Relaxed structures: Ta8CN7

A uniaxial stress strained Ta8CN7 along [100]. Positive strain is tensile. Indices refer to the conventional cell of the ordered crystal (Pm). The atoms and the rest of the lattice relaxed, so that the only stress is the imposed one.

Ta8CN7 (Pm), relaxed in PBEsol (VASP):
{"group": "Pm", "cell": {"a": 5.617, "b": 6.402, "c": 5.697, "beta": 90.53}, "sites": [["C", "1a", 0.5974, 0, 0.1658], ["N", "1a", 0.1009, 0, 0.8502], ["N", "1b", 0.0958, 0.5, 0.8423], ["N", "1b", 0.5857, 0.5, 0.1546], ["N", "2c", 0.157, 0.2619, 0.2697], ["N", "2c", 0.6629, 0.25, 0.7272], ["Ta", "1a", 0.4611, 0, 0.8252], ["Ta", "1a", 0.9634, 0, 0.1881], ["Ta", "1b", 0.4531, 0.5, 0.8149], ["Ta", "1b", 0.9462, 0.5, 0.1715], ["Ta", "2c", 0.0214, 0.2464, 0.6154], ["Ta", "2c", 0.5169, 0.2532, 0.3814]]}

Ta8CN7 (Pm), -3% uniaxial strain along [100], relaxed in r2SCAN (VASP):
{"group": "Pm", "cell": {"a": 5.449, "b": 6.551, "c": 5.785, "beta": 90.41}, "sites": [["C", "1a", 0.5908, 0, 0.1696], ["N", "1a", 0.0945, 0, 0.8483], ["N", "1b", 0.0915, 0.5, 0.8393], ["N", "1b", 0.5812, 0.5, 0.1537], ["N", "2c", 0.1552, 0.2616, 0.2628], ["N", "2c", 0.661, 0.2476, 0.7346], ["Ta", "1a", 0.4646, 0, 0.8267], ["Ta", "1a", 0.9667, 0, 0.1943], ["Ta", "1b", 0.4569, 0.5, 0.8071], ["Ta", "1b", 0.9503, 0.5, 0.1734], ["Ta", "2c", 0.0247, 0.2445, 0.6112], ["Ta", "2c", 0.5209, 0.255, 0.3852]]}

Ta8CN7 (Pm), -3% uniaxial strain along [100], relaxed in PBEsol (VASP):
{"group": "Pm", "cell": {"a": 5.449, "b": 6.488, "c": 5.748, "beta": 90.49}, "sites": [["C", "1a", 0.5911, 0, 0.1684], ["N", "1a", 0.0936, 0, 0.8483], ["N", "1b", 0.0901, 0.5, 0.8388], ["N", "1b", 0.5784, 0.5, 0.1545], ["N", "2c", 0.156, 0.2627, 0.2652], ["N", "2c", 0.6622, 0.2487, 0.7329], ["Ta", "1a", 0.4637, 0, 0.8272], ["Ta", "1a", 0.9673, 0, 0.1911], ["Ta", "1b", 0.4562, 0.5, 0.8113], ["Ta", "1b", 0.9475, 0.5, 0.1697], ["Ta", "2c", 0.0259, 0.2451, 0.6128], ["Ta", "2c", 0.5219, 0.2544, 0.3845]]}

Ta8CN7 (Pm), -1.5% uniaxial strain along [100], relaxed in r2SCAN (VASP):
{"group": "Pm", "cell": {"a": 5.534, "b": 6.504, "c": 5.761, "beta": 90.45}, "sites": [["C", "1a", 0.5934, 0, 0.1683], ["N", "1a", 0.0976, 0, 0.8491], ["N", "1b", 0.0943, 0.5, 0.8408], ["N", "1b", 0.5843, 0.5, 0.154], ["N", "2c", 0.1558, 0.2612, 0.2647], ["N", "2c", 0.6615, 0.2482, 0.7323], ["Ta", "1a", 0.4629, 0, 0.8255], ["Ta", "1a", 0.9643, 0, 0.1927], ["Ta", "1b", 0.4551, 0.5, 0.8091], ["Ta", "1b", 0.9492, 0.5, 0.1745], ["Ta", "2c", 0.023, 0.2453, 0.6119], ["Ta", "2c", 0.5191, 0.2543, 0.3842]]}

Ta8CN7 (Pm), -1.5% uniaxial strain along [100], relaxed in PBEsol (VASP):
{"group": "Pm", "cell": {"a": 5.533, "b": 6.441, "c": 5.723, "beta": 90.53}, "sites": [["C", "1a", 0.5942, 0, 0.1672], ["N", "1a", 0.0971, 0, 0.8491], ["N", "1b", 0.0932, 0.5, 0.8402], ["N", "1b", 0.5819, 0.5, 0.1547], ["N", "2c", 0.1566, 0.2624, 0.2672], ["N", "2c", 0.6628, 0.2492, 0.7305], ["Ta", "1a", 0.462, 0, 0.8263], ["Ta", "1a", 0.965, 0, 0.1896], ["Ta", "1b", 0.4546, 0.5, 0.8131], ["Ta", "1b", 0.9466, 0.5, 0.1703], ["Ta", "2c", 0.0237, 0.2458, 0.6138], ["Ta", "2c", 0.5195, 0.2538, 0.3833]]}

Ta8CN7 (Pm), +1.5% uniaxial strain along [100], relaxed in r2SCAN (VASP):
{"group": "Pm", "cell": {"a": 5.702, "b": 6.429, "c": 5.711, "beta": 90.47}, "sites": [["C", "1a", 0.5983, 0, 0.1652], ["N", "1a", 0.1038, 0, 0.8511], ["N", "1b", 0.0993, 0.5, 0.845], ["N", "1b", 0.5904, 0.5, 0.1543], ["N", "2c", 0.1565, 0.2599, 0.2695], ["N", "2c", 0.6617, 0.2497, 0.7264], ["Ta", "1a", 0.4607, 0, 0.8227], ["Ta", "1a", 0.9608, 0, 0.1893], ["Ta", "1b", 0.4528, 0.5, 0.8126], ["Ta", "1b", 0.948, 0.5, 0.1769], ["Ta", "2c", 0.0197, 0.2469, 0.6145], ["Ta", "2c", 0.515, 0.253, 0.3811]]}

Ta8CN7 (Pm), +1.5% uniaxial strain along [100], relaxed in PBEsol (VASP):
{"group": "Pm", "cell": {"a": 5.669, "b": 6.369, "c": 5.701, "beta": 90.49}, "sites": [["C", "1a", 0.1639, 0, 0.6007], ["N", "1a", 0.8515, 0, 0.1046], ["N", "1b", 0.1542, 0.5, 0.5899], ["N", "1b", 0.8447, 0.5, 0.0987], ["N", "2c", 0.2731, 0.2612, 0.1575], ["N", "2c", 0.7231, 0.2508, 0.6626], ["Ta", "1a", 0.1869, 0, 0.9621], ["Ta", "1a", 0.824, 0, 0.4602], ["Ta", "1b", 0.1729, 0.5, 0.9463], ["Ta", "1b", 0.8164, 0.5, 0.4522], ["Ta", "2c", 0.3787, 0.2528, 0.514], ["Ta", "2c", 0.6178, 0.2468, 0.0186]]}

Ta8CN7 (Pm), +3% uniaxial strain along [100], relaxed in r2SCAN (VASP):
{"group": "Pm", "cell": {"a": 5.683, "b": 6.399, "c": 5.786, "beta": 90.46}, "sites": [["C", "1a", 0.1636, 0, 0.6011], ["N", "1a", 0.8524, 0, 0.1069], ["N", "1b", 0.1544, 0.5, 0.5936], ["N", "1b", 0.8472, 0.5, 0.1018], ["N", "2c", 0.2727, 0.2593, 0.1568], ["N", "2c", 0.7227, 0.2506, 0.6615], ["Ta", "1a", 0.1879, 0, 0.9599], ["Ta", "1a", 0.8216, 0, 0.4599], ["Ta", "1b", 0.1779, 0.5, 0.9479], ["Ta", "1b", 0.814, 0.5, 0.4522], ["Ta", "2c", 0.3788, 0.2525, 0.5125], ["Ta", "2c", 0.6163, 0.2475, 0.0176]]}

Ta8CN7 (Pm), +3% uniaxial strain along [100], relaxed in PBEsol (VASP):
{"group": "Pm", "cell": {"a": 5.636, "b": 6.343, "c": 5.786, "beta": 90.39}, "sites": [["C", "1a", 0.1619, 0, 0.6044], ["N", "1a", 0.8531, 0, 0.1093], ["N", "1b", 0.1541, 0.5, 0.5946], ["N", "1b", 0.8475, 0.5, 0.1018], ["N", "2c", 0.2774, 0.2605, 0.1577], ["N", "2c", 0.7178, 0.2522, 0.662], ["Ta", "1a", 0.1858, 0, 0.9615], ["Ta", "1a", 0.8224, 0, 0.4603], ["Ta", "1b", 0.1747, 0.5, 0.947], ["Ta", "1b", 0.8177, 0.5, 0.4517], ["Ta", "2c", 0.3749, 0.2523, 0.5099], ["Ta", "2c", 0.6214, 0.2473, 0.015]]}

Ta8CN7 (Pm), +3% uniaxial strain along [100], other dimensions held, relaxed in r2SCAN (VASP):
{"group": "Pm", "cell": {"a": 5.737, "b": 6.465, "c": 5.786, "beta": 90.48}, "sites": [["C", "1a", 0.1639, 0, 0.6008], ["N", "1a", 0.8527, 0, 0.1066], ["N", "1b", 0.1538, 0.5, 0.5937], ["N", "1b", 0.8472, 0.5, 0.1022], ["N", "2c", 0.2735, 0.2594, 0.1552], ["N", "2c", 0.7218, 0.2498, 0.6599], ["Ta", "1a", 0.1901, 0, 0.9611], ["Ta", "1a", 0.821, 0, 0.4607], ["Ta", "1b", 0.1793, 0.5, 0.949], ["Ta", "1b", 0.8116, 0.5, 0.4531], ["Ta", "2c", 0.3784, 0.2529, 0.5131], ["Ta", "2c", 0.6165, 0.2472, 0.0182]]}

Ta8CN7 (Pm), +3% uniaxial strain along [100], other dimensions held, relaxed in PBEsol (VASP):
{"group": "Pm", "cell": {"a": 5.696, "b": 6.402, "c": 5.786, "beta": 90.53}, "sites": [["C", "1a", 0.1622, 0, 0.6037], ["N", "1a", 0.8542, 0, 0.1089], ["N", "1b", 0.1528, 0.5, 0.5941], ["N", "1b", 0.8477, 0.5, 0.102], ["N", "2c", 0.2789, 0.2608, 0.1558], ["N", "2c", 0.7164, 0.2513, 0.6608], ["Ta", "1a", 0.188, 0, 0.9625], ["Ta", "1a", 0.822, 0, 0.4612], ["Ta", "1b", 0.1753, 0.5, 0.9481], ["Ta", "1b", 0.8153, 0.5, 0.4527], ["Ta", "2c", 0.3744, 0.253, 0.5109], ["Ta", "2c", 0.6215, 0.2466, 0.0159]]}
